Relaxed structures: WCr2

The outermost plane of Cr on both faces of a (10-10) film of WCr2 was replaced by V, Fe or Mo. The film has 24 atoms in its cell. They relaxed, at the in-plane lattice that an earlier step gave it.

A (10-10) film of WCr2, about 8 Å thick, relaxed in PBEsol:
24
Lattice="4.7594 0 0 0 7.7957 0 0 0 19.9302" pbc="T T F"
Cr 2.38 1.949 6.479
W 0 0.552 6.803
W 0 3.345 6.803
Cr 1.011 5.847 7.143
Cr 3.748 5.847 7.143
Cr 2.38 0.081 7.726
Cr 2.38 3.817 7.726
Cr 1.164 1.949 8.724
Cr 3.595 1.949 8.724
Cr 2.38 5.847 9.131
W 0 4.376 9.336
W 0 7.317 9.336
W 2.38 0.478 10.595
W 2.38 3.419 10.595
Cr 0 1.949 10.799
Cr 1.215 5.847 11.206
Cr 3.544 5.847 11.206
Cr 0 3.979 12.204
Cr 0 7.714 12.204
Cr 1.368 1.949 12.787
Cr 3.391 1.949 12.787
W 2.38 4.45 13.127
W 2.38 7.243 13.127
Cr 0 5.847 13.451

A (10-10) film of WCr2, about 8 Å thick, relaxed in r2SCAN:
24
Lattice="4.7594 0 0 0 7.7957 0 0 0 19.9302" pbc="T T F"
Cr 2.38 1.949 6.428
W 0 0.556 6.767
W 0 3.342 6.767
Cr 1.008 5.847 7.124
Cr 3.751 5.847 7.124
Cr 2.38 0.097 7.701
Cr 2.38 3.801 7.701
Cr 1.162 1.949 8.713
Cr 3.597 1.949 8.713
Cr 2.38 5.847 9.118
W 0 4.376 9.333
W 0 7.317 9.333
W 2.38 0.478 10.597
W 2.38 3.419 10.597
Cr 0 1.949 10.812
Cr 1.218 5.847 11.218
Cr 3.542 5.847 11.218
Cr 0 3.995 12.229
Cr 0 7.699 12.229
Cr 1.372 1.949 12.806
Cr 3.388 1.949 12.806
W 2.38 4.454 13.163
W 2.38 7.24 13.163
Cr 0 5.847 13.502

A (10-10) film of WCr2, about 8 Å thick, with V for the outermost Cr, relaxed in PBEsol:
24
Lattice="4.7594 0 0 0 7.7957 0 0 0 19.9774" pbc="T T F"
V 2.38 1.949 6.384
W 0 0.554 6.832
W 0 3.344 6.832
Cr 1.005 5.847 7.15
Cr 3.754 5.847 7.15
Cr 2.38 0.053 7.767
Cr 2.38 3.845 7.767
Cr 1.186 1.949 8.726
Cr 3.574 1.949 8.726
Cr 2.38 5.847 9.173
W 0 4.381 9.354
W 0 7.312 9.354
W 2.38 0.484 10.623
W 2.38 3.414 10.623
Cr 0 1.949 10.804
Cr 1.194 5.847 11.251
Cr 3.566 5.847 11.251
Cr 0 3.951 12.211
Cr 0 7.743 12.211
Cr 1.374 1.949 12.827
Cr 3.385 1.949 12.827
W 2.38 4.452 13.146
W 2.38 7.242 13.146
V 0 5.847 13.593

A (10-10) film of WCr2, about 8 Å thick, with V for the outermost Cr, relaxed in r2SCAN:
24
Lattice="4.7594 0 0 0 7.7957 0 0 0 19.9774" pbc="T T F"
V 2.38 1.949 6.331
W 0 0.561 6.794
W 0 3.337 6.794
Cr 0.996 5.847 7.121
Cr 3.763 5.847 7.121
Cr 2.38 0.061 7.749
Cr 2.38 3.837 7.749
Cr 1.187 1.949 8.71
Cr 3.572 1.949 8.71
Cr 2.38 5.847 9.158
W 0 4.384 9.35
W 0 7.31 9.35
W 2.38 0.486 10.628
W 2.38 3.412 10.628
Cr 0 1.949 10.819
Cr 1.192 5.847 11.268
Cr 3.567 5.847 11.268
Cr 0 3.959 12.228
Cr 0 7.735 12.228
Cr 1.383 1.949 12.856
Cr 3.376 1.949 12.856
W 2.38 4.459 13.184
W 2.38 7.235 13.184
V 0 5.847 13.647

A (10-10) film of WCr2, about 8 Å thick, with Fe for the outermost Cr, spin-polarized, relaxed in PBEsol:
24
Lattice="4.7594 0 0 0 7.7957 0 0 0 19.9774" pbc="T T F"
Fe 2.38 1.949 6.469
W 0 0.491 6.852
W 0 3.407 6.852
Cr 1.115 5.847 7.163
Cr 3.644 5.847 7.163
Cr 2.38 0.004 7.785
Cr 2.38 3.894 7.785
Cr 1.19 1.949 8.682
Cr 3.569 1.949 8.682
Cr 2.38 5.847 9.269
W 0 4.39 9.351
W 0 7.304 9.351
W 2.38 0.492 10.627
W 2.38 3.406 10.627
Cr 0 1.949 10.708
Cr 1.19 5.847 11.295
Cr 3.57 5.847 11.295
Cr 0 3.902 12.193
Cr 0 7.791 12.193
Cr 1.265 1.949 12.814
Cr 3.495 1.949 12.814
W 2.38 4.389 13.125
W 2.38 7.305 13.125
Fe 0 5.847 13.509

A (10-10) film of WCr2, about 8 Å thick, with Mo for the outermost Cr, relaxed in PBEsol:
24
Lattice="4.7594 0 0 0 7.7957 0 0 0 19.9774" pbc="T T F"
Mo 2.38 1.949 6.283
W 0 0.555 6.799
W 0 3.343 6.799
Cr 1.003 5.847 7.171
Cr 3.756 5.847 7.171
Cr 2.38 0.053 7.765
Cr 2.38 3.845 7.765
Cr 1.176 1.949 8.71
Cr 3.583 1.949 8.71
Cr 2.38 5.847 9.174
W 0 4.384 9.37
W 0 7.309 9.37
W 2.38 0.486 10.607
W 2.38 3.412 10.607
Cr 0 1.949 10.803
Cr 1.204 5.847 11.267
Cr 3.556 5.847 11.267
Cr 0 3.95 12.212
Cr 0 7.743 12.212
Cr 1.377 1.949 12.806
Cr 3.383 1.949 12.806
W 2.38 4.452 13.178
W 2.38 7.241 13.178
Mo 0 5.847 13.694

A (10-10) film of WCr2, about 8 Å thick, with Mo for the outermost Cr, relaxed in r2SCAN:
24
Lattice="4.7594 0 0 0 7.7957 0 0 0 19.9774" pbc="T T F"
Mo 2.38 1.949 6.239
W 0 0.557 6.769
W 0 3.34 6.769
Cr 0.994 5.847 7.139
Cr 3.765 5.847 7.139
Cr 2.38 0.06 7.745
Cr 2.38 3.838 7.745
Cr 1.176 1.949 8.699
Cr 3.583 1.949 8.699
Cr 2.38 5.847 9.153
W 0 4.386 9.367
W 0 7.307 9.367
W 2.38 0.488 10.61
W 2.38 3.41 10.61
Cr 0 1.949 10.824
Cr 1.204 5.847 11.279
Cr 3.556 5.847 11.279
Cr 0 3.958 12.233
Cr 0 7.736 12.233
Cr 1.385 1.949 12.838
Cr 3.374 1.949 12.838
W 2.38 4.455 13.209
W 2.38 7.238 13.209
Mo 0 5.847 13.738
